Computed properties of Fe2Ni2Ga (R-3m)

This crystal was built from Fe2Co2Al (R-3m) by replacing Co by Ni, then replacing Al by Ga.

Structure relaxed by r2SCAN in a DFT program. Relaxed separately: the hybrid HSE12s, PBEsol and the machine-learned potential SevenNet-0.

Computing times, on virtual CPUs of a shared AMD EPYC server
Method | k-points | One run
r2SCAN | 12×12×12 | 2.2 min on 1 CPU
PBEsol | 12×12×12 | 80 s on 1 CPU
r2SCAN (second run) | 12×12×12 | 75 s on 1 CPU
HSE12s | 10×10×10 | 1.7 min on 16 CPUs
SevenNet-0 | n/a | under 1 s on 1 CPU
PBEsol+DMFT (w2dynamics) | 14×14×14 | not given
One run is the wall time to compute the 5-atom cell from scratch, at fixed geometry with those k-points, plus any analysis of its bands, orbitals and charges, which differs between methods. DMFT's k-points and times are for primitive cells, which can have fewer atoms, and one run covers its bands and all the iterations of its loop.

r2SCAN tends to overstate a metal's moments. HSE12s tends to make a metal's bands too wide and its moments too large, so a GGA is often nearer to measurement. HSE12s is a refit of the screened hybrid HSE06, with more exact exchange of half the range. The density of states is a broadened average over interpolated bands, and can be 20% or more from the value at the Fermi level itself. Bulk Fe2Ni2Ga was computed with parallel spins. At its relaxed geometry under PBEsol, the lower of two antiparallel starts ends about 45 meV per magnetic atom higher, and no other order was tried.

data_Fe2Ni2Ga
_symmetry_space_group_name_H-M 'R-3m'
_symmetry_Int_Tables_number 166
_cell_length_a 3.997
_cell_length_b 3.997
_cell_length_c 12.626
_cell_angle_alpha 90
_cell_angle_beta 90
_cell_angle_gamma 120
loop_
_atom_site_label
_atom_site_fract_x
_atom_site_fract_y
_atom_site_fract_z
Ga1 0 0 0
Fe1 0 0 0.2018
Ni1 0 0 0.3993

Property | r2SCAN | HSE12s | PBEsol | SevenNet-0
Formation energy (eV/atom) | −0.164 | n/a | −0.142 | −0.192
Spin moment per atom (μB) | 1.33 | 1.68 | 1.13 | n/a
Volume per atom (Å³) | 11.65 | n/a | 11.28 | 11.70
Bulk modulus (GPa) | n/a | n/a | 192 | 141
Density of states at E_F (states/eV per atom) | 0.79 | 0.38 | 1.00 | n/a
Shear modulus (GPa) | n/a | n/a | 48 | 40
Debye temperature from elasticity (K) | n/a | n/a | 351 | 319
Highest phonon at Γ (cm⁻¹) | 261 | n/a | 265 | 226

It has no band gap in r2SCAN, and the states at the Fermi level are mainly Ni d and Fe d. It has none in HSE12s either. Dynamical mean-field theory (PBEsol+DMFT in w2dynamics; U = 6.6 eV and J = 0.82 eV on Fe d; U = 8.5 eV and J = 0.93 eV on Ni d) describes the paramagnet at 600 K. Such results depend on U and J. The paramagnet is a bad metal, in which d electrons of Fe scatter too strongly to form quasiparticles, so it has no mass enhancement. It has unscreened d moments of up to 2.3 μB.

At 0 K, r2SCAN finds no imaginary vibration at the zone centre.